Relaxed structures: MnAl

In MnAl, one Mn atom in 16 was replaced by Sc or Ir. All runs used one cell of 32 atoms, in which the atoms and the lattice relaxed.

Sc substituting for Mn in MnAl (Pm-3m), 1 in 16, spin-polarized, relaxed in PBEsol:
{"group": "Fm-3m", "cell": {"a": 11.766}, "sites": [["Al", "32f", 0.1271, 0.1271, 0.3729], ["Al", "32f", 0.1327, 0.1327, 0.1327], ["Mn", "4b", 0, 0, 0.5], ["Mn", "8c", 0.25, 0.25, 0.25], ["Mn", "24d", 0, 0.25, 0.25], ["Mn", "24e", 0, 0, 0.2504], ["Sc", "4a", 0, 0, 0]]}

Ir substituting for Mn in MnAl (Pm-3m), 1 in 16, spin-polarized, relaxed in PBEsol:
{"group": "Fm-3m", "cell": {"a": 11.678}, "sites": [["Al", "32f", 0.1249, 0.1249, 0.3751], ["Al", "32f", 0.1251, 0.1251, 0.1251], ["Ir", "4a", 0, 0, 0], ["Mn", "4b", 0, 0, 0.5], ["Mn", "8c", 0.25, 0.25, 0.25], ["Mn", "24d", 0, 0.25, 0.25], ["Mn", "24e", 0, 0, 0.2522]]}
